Relaxed structures: LiBi2NbO6

Biaxial strain was applied to LiBi2NbO6 in the (010) plane. Positive strain is tensile. Indices refer to the conventional cell of the ordered crystal (Pm). The atoms and the rest of the lattice relaxed, so that the only stress is the imposed one.

LiBi2NbO6 (Pm), +1% biaxial strain in the (010) plane, relaxed in PBEsol (VASP):
{"group": "Pm", "cell": {"a": 5.441, "b": 3.709, "c": 8.123, "beta": 97.66}, "sites": [["Bi", "1a", 0.1485, 0, 0.0163], ["Bi", "1b", 0.6439, 0.5, 0.2561], ["Li", "1a", 0.3596, 0, 0.4927], ["Nb", "1b", 0.5599, 0.5, 0.7617], ["O", "1a", 0.417, 0, 0.249], ["O", "1a", 0.4355, 0, 0.7588], ["O", "1b", 0.0008, 0.5, 0.1458], ["O", "1b", 0.4529, 0.5, 0.996], ["O", "1b", 0.4719, 0.5, 0.5279], ["O", "1b", 0.8904, 0.5, 0.7957]]}

LiBi2NbO6 (Pm), +2% biaxial strain in the (010) plane, relaxed in PBEsol (VASP):
{"group": "Pm", "cell": {"a": 5.495, "b": 3.68, "c": 8.203, "beta": 97.66}, "sites": [["Bi", "1a", 0.1468, 0, 0.0172], ["Bi", "1b", 0.6418, 0.5, 0.2528], ["Li", "1a", 0.3676, 0, 0.4921], ["Nb", "1b", 0.5587, 0.5, 0.7617], ["O", "1a", 0.4137, 0, 0.2485], ["O", "1a", 0.4294, 0, 0.7563], ["O", "1b", 0.4524, 0.5, 0.995], ["O", "1b", 0.4851, 0.5, 0.5288], ["O", "1b", 0.8855, 0.5, 0.8017], ["O", "1b", 0.9995, 0.5, 0.146]]}

LiBi2NbO6 (Pm), +3% biaxial strain in the (010) plane, relaxed in PBEsol (VASP):
{"group": "Pm", "cell": {"a": 5.549, "b": 3.654, "c": 8.284, "beta": 97.66}, "sites": [["Bi", "1a", 0.1453, 0, 0.018], ["Bi", "1b", 0.6397, 0.5, 0.2492], ["Li", "1a", 0.3751, 0, 0.4916], ["Nb", "1b", 0.5578, 0.5, 0.7616], ["O", "1a", 0.4107, 0, 0.2481], ["O", "1a", 0.4249, 0, 0.7546], ["O", "1b", 0.4517, 0.5, 0.9943], ["O", "1b", 0.4965, 0.5, 0.5302], ["O", "1b", 0.8809, 0.5, 0.8066], ["O", "1b", 0.9978, 0.5, 0.1459]]}

LiBi2NbO6 (Pm), +3% biaxial strain in the (010) plane, other dimensions held, relaxed in PBEsol (VASP):
{"group": "Pm", "cell": {"a": 5.549, "b": 3.739, "c": 8.284, "beta": 97.66}, "sites": [["Bi", "1a", 0.146, 0, 0.0192], ["Bi", "1b", 0.6373, 0.5, 0.246], ["Li", "1a", 0.3809, 0, 0.4938], ["Nb", "1b", 0.5572, 0.5, 0.7619], ["O", "1a", 0.415, 0, 0.246], ["O", "1a", 0.4386, 0, 0.7588], ["O", "1b", 0.4434, 0.5, 0.9936], ["O", "1b", 0.4878, 0.5, 0.5314], ["O", "1b", 0.8799, 0.5, 0.8048], ["O", "1b", 0.9945, 0.5, 0.1446]]}
